Relaxed structures: Ag2HgGeSSe3

Biaxial strain was applied to Ag2HgGeSSe3 in the (001) plane. Positive strain is tensile. Indices refer to the conventional cell of the ordered crystal (Cm). On the tetragonal axes of the simpler crystal in which S and Se aren't told apart, (001) is of the type {001}. The atoms and the rest of the lattice relaxed, so that the only stress is the imposed one.

Ag2HgGeSSe3 (Cm), relaxed in LDA (CP2K):
{"group": "Cm", "cell": {"a": 8.118, "b": 8.217, "c": 7.063, "beta": 124.66}, "sites": [["Ag", "4b", 0.0078, 0.2328, 0.9983], ["Ge", "2a", 0.4976, 0.5, 0.5159], ["Hg", "2a", 0.494, 0, 0.5134], ["S", "2a", 0.3847, 0.5, 0.7393], ["Se", "2a", 0.3542, 0, 0.7722], ["Se", "4b", 0.388, 0.271, 0.2677]]}

Ag2HgGeSSe3 (Cm), -0.5% biaxial strain in the (001) plane, relaxed in r2SCAN (our DFT code):
{"group": "Cm", "cell": {"a": 8.2, "b": 8.259, "c": 7.259, "beta": 123.93}, "sites": [["Ag", "4b", 0.0166, 0.2281, 0.9994], ["Ge", "2a", 0.496, 0.5, 0.5175], ["Hg", "2a", 0.4783, 0, 0.5091], ["S", "2a", 0.3767, 0.5, 0.7284], ["Se", "2a", 0.3467, 0, 0.7708], ["Se", "4b", 0.3956, 0.2731, 0.2742]]}

Ag2HgGeSSe3 (Cm), -0.5% biaxial strain in the (001) plane, relaxed in PBEsol (our DFT code):
{"group": "Cm", "cell": {"a": 8.141, "b": 8.246, "c": 7.156, "beta": 124.28}, "sites": [["Ag", "4b", 0.4911, 0.2683, 0.0017], ["Ge", "2a", 0.0026, 0, 0.4841], ["Hg", "2a", 0.008, 0.5, 0.487], ["S", "2a", 0.1168, 0, 0.2614], ["Se", "2a", 0.146, 0.5, 0.2279], ["Se", "4b", 0.1111, 0.2294, 0.7316]]}

Ag2HgGeSSe3 (Cm), +0.5% biaxial strain in the (001) plane, relaxed in r2SCAN (our DFT code):
{"group": "Cm", "cell": {"a": 8.283, "b": 8.342, "c": 7.214, "beta": 124.59}, "sites": [["Ag", "4b", 0.0159, 0.229, 0.9991], ["Ge", "2a", 0.4966, 0.5, 0.5185], ["Hg", "2a", 0.4775, 0, 0.5074], ["S", "2a", 0.378, 0.5, 0.7293], ["Se", "2a", 0.3477, 0, 0.7721], ["Se", "4b", 0.3952, 0.2736, 0.2737]]}

Ag2HgGeSSe3 (Cm), +0.5% biaxial strain in the (001) plane, relaxed in PBEsol (our DFT code):
{"group": "Cm", "cell": {"a": 8.223, "b": 8.329, "c": 7.109, "beta": 124.95}, "sites": [["Ag", "4b", 0.0084, 0.2324, 0.998], ["Ge", "2a", 0.4978, 0.5, 0.5165], ["Hg", "2a", 0.4919, 0, 0.5122], ["S", "2a", 0.3843, 0.5, 0.7396], ["Se", "2a", 0.3547, 0, 0.7732], ["Se", "4b", 0.3883, 0.271, 0.2678]]}

Ag2HgGeSSe3 (Cm), +1% biaxial strain in the (001) plane, relaxed in r2SCAN (our DFT code):
{"group": "Cm", "cell": {"a": 8.324, "b": 8.383, "c": 7.191, "beta": 124.93}, "sites": [["Ag", "4b", 0.0157, 0.2294, 0.999], ["Ge", "2a", 0.4969, 0.5, 0.5191], ["Hg", "2a", 0.4767, 0, 0.5064], ["S", "2a", 0.3786, 0.5, 0.7297], ["Se", "2a", 0.3482, 0, 0.773], ["Se", "4b", 0.3951, 0.2738, 0.2734]]}

Ag2HgGeSSe3 (Cm), +1% biaxial strain in the (001) plane, relaxed in PBEsol (our DFT code):
{"group": "Cm", "cell": {"a": 8.264, "b": 8.37, "c": 7.085, "beta": 125.3}, "sites": [["Ag", "4b", 0.0081, 0.2327, 0.9978], ["Ge", "2a", 0.4979, 0.5, 0.5168], ["Hg", "2a", 0.4918, 0, 0.5118], ["S", "2a", 0.3849, 0.5, 0.7401], ["Se", "2a", 0.355, 0, 0.7738], ["Se", "4b", 0.3881, 0.2712, 0.2674]]}

Ag2HgGeSSe3 (Cm), +1% biaxial strain in the (001) plane, relaxed in LDA (CP2K):
{"group": "Cm", "cell": {"a": 8.2, "b": 8.299, "c": 7.015, "beta": 125.34}, "sites": [["Ag", "4b", 0.0077, 0.2334, 0.998], ["Ge", "2a", 0.4977, 0.5, 0.5164], ["Hg", "2a", 0.4934, 0, 0.5127], ["S", "2a", 0.3854, 0.5, 0.7401], ["Se", "2a", 0.3546, 0, 0.7736], ["Se", "4b", 0.3877, 0.2713, 0.267]]}

Ag2HgGeSSe3 (Cm), +1% biaxial strain in the (001) plane, other dimensions held, relaxed in r2SCAN (our DFT code):
{"group": "Cm", "cell": {"a": 8.324, "b": 8.383, "c": 7.261, "beta": 124.52}, "sites": [["Ag", "4b", 0.0123, 0.2305, 0.9996], ["Ge", "2a", 0.4983, 0.5, 0.5189], ["Hg", "2a", 0.483, 0, 0.507], ["S", "2a", 0.3822, 0.5, 0.7316], ["Se", "2a", 0.3483, 0, 0.7681], ["Se", "4b", 0.3928, 0.2742, 0.274]]}

Ag2HgGeSSe3 (Cm), +1% biaxial strain in the (001) plane, other dimensions held, relaxed in PBEsol (our DFT code):
{"group": "Cm", "cell": {"a": 8.264, "b": 8.37, "c": 7.157, "beta": 124.87}, "sites": [["Ag", "4b", 0.0056, 0.2335, 0.9983], ["Ge", "2a", 0.4992, 0.5, 0.5168], ["Hg", "2a", 0.4959, 0, 0.5116], ["S", "2a", 0.3877, 0.5, 0.7415], ["Se", "2a", 0.3551, 0, 0.7699], ["Se", "4b", 0.3865, 0.2714, 0.2682]]}
